Relaxed structures: HfZrPtS6

In HfZrPtS6, a fraction x of the S atoms was replaced by Te. Every composition used one cell of 9 atoms with 6 of these sites, and the atoms and the lattice relaxed.

HfZrPtTeS5 (Cm), relaxed in rVV10:
{"group": "Cm", "cell": {"a": 13.539, "b": 3.666, "c": 9.015, "beta": 108.1}, "sites": [["Hf", "2a", 0.3401, 0, 0.6361], ["Pt", "2a", 0.0026, 0, 0.0238], ["S", "2a", 0.0218, 0.5, 0.8516], ["S", "2a", 0.1462, 0, 0.5117], ["S", "2a", 0.2002, 0, 0.1445], ["S", "2a", 0.372, 0.5, 0.4714], ["S", "2a", 0.4649, 0, 0.1849], ["Te", "2a", 0.2952, 0.5, 0.8694], ["Zr", "2a", 0.157, 0.5, 0.3064]]}

HfZrPtTe4S2 (Cm), relaxed in rVV10:
{"group": "Cm", "cell": {"a": 16.59, "b": 3.821, "c": 8.434, "beta": 108.84}, "sites": [["Hf", "2a", 0.3393, 0, 0.66], ["Pt", "2a", 0.0035, 0, 0.0202], ["S", "2a", 0.4928, 0, 0.2049], ["S", "2a", 0.4985, 0, 0.8272], ["Te", "2a", 0.152, 0, 0.5717], ["Te", "2a", 0.1791, 0, 0.0731], ["Te", "2a", 0.3281, 0.5, 0.9154], ["Te", "2a", 0.3564, 0.5, 0.4223], ["Zr", "2a", 0.1503, 0.5, 0.3053]]}

HfZrPtTe5S (Cm), relaxed in rVV10:
{"group": "Cm", "cell": {"a": 15.496, "b": 3.967, "c": 8.883, "beta": 106.89}, "sites": [["Hf", "2a", 0.1761, 0.5, 0.36], ["Pt", "2a", 0.489, 0.5, 0.9713], ["S", "2a", 0.0207, 0.5, 0.806], ["Te", "2a", 0.1337, 0, 0.5581], ["Te", "2a", 0.1727, 0, 0.1132], ["Te", "2a", 0.3012, 0.5, 0.8774], ["Te", "2a", 0.3675, 0.5, 0.4442], ["Te", "2a", 0.4805, 0, 0.177], ["Zr", "2a", 0.3586, 0, 0.6927]]}
